Relaxed structures: LaFe2Ge2

In LaFe2Ge2, every Fe atom was replaced by Co, Ni or Pt. Each began in the structure of LaFe2Ge2, and the atoms and the lattice relaxed within its symmetry.

LaFe2Ge2 (I4/mmm), relaxed in LDA (GPAW):
{"group": "I4/mmm", "cell": {"a": 4.047, "c": 9.932}, "sites": [["Fe", "4d", 0, 0.5, 0.25], ["Ge", "4e", 0, 0, 0.3602], ["La", "2a", 0, 0, 0]]}

LaFe2Ge2 (I4/mmm), relaxed in GAM (VASP):
{"group": "I4/mmm", "cell": {"a": 4.151, "c": 9.908}, "sites": [["Fe", "4d", 0, 0.5, 0.25], ["Ge", "4e", 0, 0, 0.3618], ["La", "2a", 0, 0, 0]]}

LaFe2Ge2 (I4/mmm), relaxed in r2SCAN+SOC (our DFT code):
{"group": "I4/mmm", "cell": {"a": 4.124, "c": 10.089}, "sites": [["Fe", "4d", 0, 0.5, 0.25], ["Ge", "4e", 0, 0, 0.356], ["La", "2a", 0, 0, 0]]}

LaFe2Ge2 (I4/mmm), relaxed in HSE12 (our DFT code):
{"group": "I4/mmm", "cell": {"a": 4.154, "c": 9.844}, "sites": [["Fe", "4d", 0, 0.5, 0.25], ["Ge", "4e", 0, 0, 0.3486], ["La", "2a", 0, 0, 0]]}

LaFe2Ge2 (I4/mmm), relaxed in HSE06 (our DFT code):
{"group": "I4/mmm", "cell": {"a": 4.148, "c": 9.884}, "sites": [["Fe", "4d", 0, 0.5, 0.25], ["Ge", "4e", 0, 0, 0.3506], ["La", "2a", 0, 0, 0]]}

LaFe2Ge2 (I4/mmm), relaxed in rev-vdW-DF2 (CP2K):
{"group": "I4/mmm", "cell": {"a": 4.14, "c": 10.193}, "sites": [["Fe", "4d", 0, 0.5, 0.25], ["Ge", "4e", 0, 0, 0.3588], ["La", "2a", 0, 0, 0]]}

LaCo2Ge2 (I4/mmm), relaxed in LDA (GPAW):
{"group": "I4/mmm", "cell": {"a": 3.977, "c": 10.229}, "sites": [["Co", "4d", 0, 0.5, 0.25], ["Ge", "4e", 0, 0, 0.3645], ["La", "2a", 0, 0, 0]]}

LaCo2Ge2 (I4/mmm), relaxed in r2SCAN+SOC (our DFT code):
{"group": "I4/mmm", "cell": {"a": 4.025, "c": 10.485}, "sites": [["Co", "4d", 0, 0.5, 0.25], ["Ge", "4e", 0, 0, 0.3632], ["La", "2a", 0, 0, 0]]}

LaCo2Ge2 (I4/mmm), relaxed in HSE12 (our DFT code):
{"group": "I4/mmm", "cell": {"a": 4.044, "c": 10.219}, "sites": [["Co", "4d", 0, 0.5, 0.25], ["Ge", "4e", 0, 0, 0.3628], ["La", "2a", 0, 0, 0]]}

LaNi2Ge2 (I4/mmm), relaxed in LDA (GPAW):
{"group": "I4/mmm", "cell": {"a": 4.119, "c": 9.699}, "sites": [["Ge", "4e", 0, 0, 0.3645], ["La", "2a", 0, 0, 0], ["Ni", "4d", 0, 0.5, 0.25]]}

LaNi2Ge2 (I4/mmm), relaxed in r2SCAN+SOC (our DFT code):
{"group": "I4/mmm", "cell": {"a": 4.184, "c": 9.899}, "sites": [["Ge", "4e", 0, 0, 0.3637], ["La", "2a", 0, 0, 0], ["Ni", "4d", 0, 0.5, 0.25]]}

LaNi2Ge2 (I4/mmm), relaxed in HSE12 (our DFT code):
{"group": "I4/mmm", "cell": {"a": 4.215, "c": 9.67}, "sites": [["Ge", "4e", 0, 0, 0.362], ["La", "2a", 0, 0, 0], ["Ni", "4d", 0, 0.5, 0.25]]}

LaPt2Ge2 (I4/mmm), unstable to distortion according to a learned potential, relaxed in LDA (GPAW):
{"group": "I4/mmm", "cell": {"a": 4.34, "c": 9.971}, "sites": [["Ge", "4e", 0, 0, 0.3743], ["La", "2a", 0, 0, 0], ["Pt", "4d", 0, 0.5, 0.25]]}

LaPt2Ge2 (I4/mmm), unstable to distortion according to a learned potential, relaxed in GAM (VASP):
{"group": "I4/mmm", "cell": {"a": 4.433, "c": 10.239}, "sites": [["Ge", "4e", 0, 0, 0.3756], ["La", "2a", 0, 0, 0], ["Pt", "4d", 0, 0.5, 0.25]]}

LaPt2Ge2 (I4/mmm), unstable to distortion according to a learned potential, relaxed in r2SCAN+SOC (our DFT code):
{"group": "I4/mmm", "cell": {"a": 4.422, "c": 10.04}, "sites": [["Ge", "4e", 0, 0, 0.3723], ["La", "2a", 0, 0, 0], ["Pt", "4d", 0, 0.5, 0.25]]}

LaPt2Ge2 (I4/mmm), unstable to distortion according to a learned potential, relaxed in HSE12 (our DFT code):
{"group": "I4/mmm", "cell": {"a": 4.43, "c": 9.957}, "sites": [["Ge", "4e", 0, 0, 0.3713], ["La", "2a", 0, 0, 0], ["Pt", "4d", 0, 0.5, 0.25]]}

LaPt2Ge2 (I4/mmm), unstable to distortion according to a learned potential, relaxed in HSE06 (our DFT code):
{"group": "I4/mmm", "cell": {"a": 4.409, "c": 10.055}, "sites": [["Ge", "4e", 0, 0, 0.3728], ["La", "2a", 0, 0, 0], ["Pt", "4d", 0, 0.5, 0.25]]}

LaPt2Ge2 (I4/mmm), unstable to distortion according to a learned potential, relaxed in rev-vdW-DF2 (CP2K):
{"group": "I4/mmm", "cell": {"a": 4.469, "c": 10.092}, "sites": [["Ge", "4e", 0, 0, 0.3721], ["La", "2a", 0, 0, 0], ["Pt", "4d", 0, 0.5, 0.25]]}

LaPt2Ge2 (I4/mmm), held on the lattice of LaFe2Ge2, relaxed in r2SCAN (our DFT code):
{"group": "I4/mmm", "cell": {"a": 4.122, "c": 10.105}, "sites": [["Ge", "4e", 0, 0, 0.3832], ["La", "2a", 0, 0, 0], ["Pt", "4d", 0, 0.5, 0.25]]}

LaPt2Ge2 (I4/mmm), held on the lattice of LaFe2Ge2, relaxed in PBEsol (our DFT code):
{"group": "I4/mmm", "cell": {"a": 4.083, "c": 9.999}, "sites": [["Ge", "4e", 0, 0, 0.3841], ["La", "2a", 0, 0, 0], ["Pt", "4d", 0, 0.5, 0.25]]}

LaPt2Ge2 (I4/mmm), held on the lattice of LaFe2Ge2, relaxed in LDA (GPAW):
{"group": "I4/mmm", "cell": {"a": 4.047, "c": 9.933}, "sites": [["Ge", "4e", 0, 0, 0.3843], ["La", "2a", 0, 0, 0], ["Pt", "4d", 0, 0.5, 0.25]]}

LaPt2Ge2 (I4/mmm), held on the lattice of LaFe2Ge2, relaxed in r2SCAN+SOC (our DFT code):
{"group": "I4/mmm", "cell": {"a": 4.124, "c": 10.089}, "sites": [["Ge", "4e", 0, 0, 0.383], ["La", "2a", 0, 0, 0], ["Pt", "4d", 0, 0.5, 0.25]]}

LaPt2Ge2 (I4/mmm), held on the lattice of LaFe2Ge2, relaxed in HSE12 (our DFT code):
{"group": "I4/mmm", "cell": {"a": 4.153, "c": 9.845}, "sites": [["Ge", "4e", 0, 0, 0.3812], ["La", "2a", 0, 0, 0], ["Pt", "4d", 0, 0.5, 0.25]]}

LaPt2Ge2 (I4/mmm), held on the lattice of LaFe2Ge2, relaxed in HSE06 (our DFT code):
{"group": "I4/mmm", "cell": {"a": 4.148, "c": 9.884}, "sites": [["Ge", "4e", 0, 0, 0.3816], ["La", "2a", 0, 0, 0], ["Pt", "4d", 0, 0.5, 0.25]]}
